Relaxed structures: Ba3Nb2O8

In Ba3Nb2O8, one Nb atom in 4 was replaced by Ir or Bi. All runs used one cell of 26 atoms, in which the atoms and the lattice relaxed.

Ba3Nb2O8 (R-3m), relaxed in optPBE-vdW (VASP):
{"group": "R-3m", "cell": {"a": 6.109, "c": 21.478}, "sites": [["Ba", "3a", 0, 0, 0], ["Ba", "6c", 0, 0, 0.1994], ["Nb", "6c", 0, 0, 0.4056], ["O", "6c", 0, 0, 0.3195], ["O", "18h", 0.0005, 0.5002, 0.2321]]}

Ir substituting for Nb in Ba3Nb2O8 (R-3m), 1 in 4, relaxed in HSE06 (our DFT code):
26
Lattice="-6.059 0 0 3.0295 -5.2472 0 3.0295 -1.7491 14.196" pbc="T T T"
O 0 -3.498 0.293
Nb -3.029 -1.749 1.533
O -3.029 -3.485 2.151
O -4.533 -0.881 2.151
O -1.526 -0.881 2.151
Ba 0 -3.498 2.854
Ba 3.029 -5.247 4.222
O 0 -5.255 4.95
O -1.522 -2.619 4.95
O 1.522 -2.619 4.95
Nb -3.029 -1.749 5.557
O 3.029 -5.247 6.772
Ba 0 -3.498 7.101
O -3.029 -1.749 7.376
Ir 3.029 -5.247 8.583
O -1.534 -4.384 9.273
O 1.534 -4.384 9.273
O 0 -1.727 9.273
Ba -3.029 -1.749 9.942
Ba 0 -3.498 11.354
O 1.522 -6.118 12.063
O 4.537 -6.118 12.063
O 3.029 -3.506 12.063
Nb 3.029 -5.247 12.663
O 0 -3.498 13.905
Ba -3.029 -1.749 14.181

Ir substituting for Nb in Ba3Nb2O8 (R-3m), 1 in 4, relaxed in PBEsol (our DFT code):
26
Lattice="-5.9606 0 0 2.9803 -5.162 0 2.9803 -1.7207 14.203" pbc="T T T"
O 0 -3.441 0.304
Nb -2.98 -1.721 1.532
O -2.98 -3.457 2.164
O -4.484 -0.852 2.164
O -1.476 -0.852 2.164
Ba 0 -3.441 2.843
Ba 2.98 -5.162 4.22
O 0 -5.138 4.942
O -1.47 -2.593 4.942
O 1.47 -2.593 4.942
Nb -2.98 -1.721 5.555
O 2.98 -5.162 6.745
Ba 0 -3.441 7.119
O -2.98 -1.721 7.388
Ir 2.98 -5.162 8.559
O -1.495 -4.304 9.313
O 1.495 -4.304 9.313
O 0 -1.715 9.313
Ba -2.98 -1.721 9.94
Ba 0 -3.441 11.364
O 1.47 -6.034 12.057
O 4.49 -6.034 12.057
O 2.98 -3.419 12.057
Nb 2.98 -5.162 12.666
O 0 -3.441 13.899
Ba -2.98 -1.721 14.182

Ir substituting for Nb in Ba3Nb2O8 (R-3m), 1 in 4, relaxed in r2SCAN (our DFT code):
26
Lattice="-6.0174 0 0 3.0087 -5.2112 0 3.0087 -1.7371 14.3177" pbc="T T T"
O 0 -3.474 0.291
Nb -3.009 -1.737 1.548
O -3.009 -3.476 2.178
O -4.515 -0.867 2.178
O -1.502 -0.867 2.178
Ba 0 -3.474 2.863
Ba 3.009 -5.211 4.268
O 0 -5.203 4.984
O -1.497 -2.61 4.984
O 1.497 -2.61 4.984
Nb -3.009 -1.737 5.601
O 3.009 -5.211 6.826
Ba 0 -3.474 7.171
O -3.009 -1.737 7.436
Ir 3.009 -5.211 8.649
O -1.513 -4.348 9.371
O 1.513 -4.348 9.371
O 0 -1.727 9.371
Ba -3.009 -1.737 10.013
Ba 0 -3.474 11.464
O 1.498 -6.084 12.155
O 4.52 -6.084 12.155
O 3.009 -3.466 12.155
Nb 3.009 -5.211 12.767
O 0 -3.474 14.026
Ba -3.009 -1.737 14.302

Ir substituting for Nb in Ba3Nb2O8 (R-3m), 1 in 4, relaxed in optPBE-vdW (VASP):
26
Lattice="-6.0696 0 0 3.0348 -5.2564 0 3.0348 -1.7521 14.4023" pbc="T T T"
O 0 -3.504 0.297
Nb -3.035 -1.752 1.561
O -3.035 -3.507 2.192
O -4.555 -0.874 2.192
O -1.515 -0.874 2.192
Ba 0 -3.504 2.878
Ba 3.035 -5.256 4.293
O 0 -5.249 5.009
O -1.511 -2.632 5.009
O 1.511 -2.632 5.009
Nb -3.035 -1.752 5.631
O 3.035 -5.256 6.854
Ba 0 -3.504 7.206
O -3.035 -1.752 7.48
Ir 3.035 -5.256 8.71
O -1.508 -4.375 9.427
O 1.508 -4.375 9.427
O 0 -1.763 9.427
Ba -3.035 -1.752 10.065
Ba 0 -3.504 11.547
O 1.511 -6.136 12.227
O 4.559 -6.136 12.227
O 3.035 -3.497 12.227
Nb 3.035 -5.256 12.844
O 0 -3.504 14.111
Ba -3.035 -1.752 14.388

Bi substituting for Nb in Ba3Nb2O8 (R-3m), 1 in 4, relaxed in HSE06 (our DFT code):
26
Lattice="-6.1377 0 0 3.0688 -5.3154 0 3.0688 -1.7718 14.1754" pbc="T T T"
Ba 3.069 -5.315 0.008
O 0 -3.544 0.305
Nb -3.069 -1.772 1.54
O -3.069 -3.52 2.132
O -4.583 -0.898 2.132
O -1.555 -0.898 2.132
Ba 0 -3.544 2.869
Ba 3.069 -5.315 4.187
O 0 -5.346 4.935
O -1.561 -2.642 4.935
O 1.561 -2.642 4.935
Nb -3.069 -1.772 5.55
O 3.069 -5.315 6.662
Ba 0 -3.544 7.039
O -3.069 -1.772 7.377
Bi 3.069 -5.315 8.624
O -1.452 -4.382 9.264
O 1.452 -4.382 9.264
O 0 -1.867 9.264
Ba -3.069 -1.772 9.97
Ba 0 -3.544 11.356
O 1.559 -6.187 12.052
O 4.579 -6.187 12.052
O 3.069 -3.571 12.052
Nb 3.069 -5.315 12.66
O 0 -3.544 13.897

Bi substituting for Nb in Ba3Nb2O8 (R-3m), 1 in 4, relaxed in PBEsol (our DFT code):
26
Lattice="-6.0512 0 0 3.0256 -5.2405 0 3.0256 -1.7468 14.1671" pbc="T T T"
Ba 3.026 -5.24 0.008
O 0 -3.494 0.314
Nb -3.026 -1.747 1.55
O -3.026 -3.5 2.147
O -4.544 -0.87 2.147
O -1.507 -0.87 2.147
Ba 0 -3.494 2.857
Ba 3.026 -5.24 4.192
O 0 -5.243 4.912
O -1.515 -2.619 4.912
O 1.515 -2.619 4.912
Nb -3.026 -1.747 5.537
O 3.026 -5.24 6.64
Ba 0 -3.494 7.025
O -3.026 -1.747 7.377
Bi 3.026 -5.24 8.626
O -1.394 -4.298 9.275
O 1.394 -4.298 9.275
O 0 -1.885 9.275
Ba -3.026 -1.747 9.954
Ba 0 -3.494 11.37
O 1.511 -6.115 12.034
O 4.54 -6.115 12.034
O 3.026 -3.492 12.034
Nb 3.026 -5.24 12.648
O 0 -3.494 13.886

Bi substituting for Nb in Ba3Nb2O8 (R-3m), 1 in 4, relaxed in r2SCAN (our DFT code):
26
Lattice="-6.1 0 0 3.05 -5.2827 0 3.05 -1.7609 14.2934" pbc="T T T"
Ba 3.05 -5.283 0.007
O 0 -3.522 0.303
Nb -3.05 -1.761 1.56
O -3.05 -3.515 2.162
O -4.569 -0.884 2.162
O -1.531 -0.884 2.162
Ba 0 -3.522 2.878
Ba 3.05 -5.283 4.235
O 0 -5.298 4.961
O -1.538 -2.634 4.961
O 1.539 -2.634 4.961
Nb -3.05 -1.761 5.589
O 3.05 -5.283 6.722
Ba 0 -3.522 7.096
O -3.05 -1.761 7.431
Bi 3.05 -5.283 8.702
O -1.424 -4.344 9.353
O 1.424 -4.344 9.353
O 0 -1.878 9.353
Ba -3.05 -1.761 10.037
Ba 0 -3.522 11.471
O 1.535 -6.157 12.143
O 4.565 -6.157 12.143
O 3.05 -3.534 12.143
Nb 3.05 -5.283 12.761
O 0 -3.522 14.02

Bi substituting for Nb in Ba3Nb2O8 (R-3m), 1 in 4, relaxed in optPBE-vdW (VASP):
26
Lattice="-6.152 0 0 3.076 -5.3278 0 3.076 -1.7759 14.382" pbc="T T T"
Ba 3.076 -5.328 0.008
O 0 -3.552 0.31
Nb -3.076 -1.776 1.573
O -3.076 -3.545 2.175
O -4.608 -0.891 2.175
O -1.544 -0.891 2.175
Ba 0 -3.552 2.892
Ba 3.076 -5.328 4.26
O 0 -5.344 4.988
O -1.552 -2.656 4.988
O 1.552 -2.656 4.988
Nb -3.076 -1.776 5.621
O 3.076 -5.328 6.747
Ba 0 -3.552 7.13
O -3.076 -1.776 7.478
Bi 3.076 -5.328 8.758
O -1.421 -4.372 9.414
O 1.421 -4.372 9.414
O 0 -1.912 9.414
Ba -3.076 -1.776 10.095
Ba 0 -3.552 11.556
O 1.548 -6.21 12.221
O 4.604 -6.21 12.221
O 3.076 -3.563 12.221
Nb 3.076 -5.328 12.842
O 0 -3.552 14.108
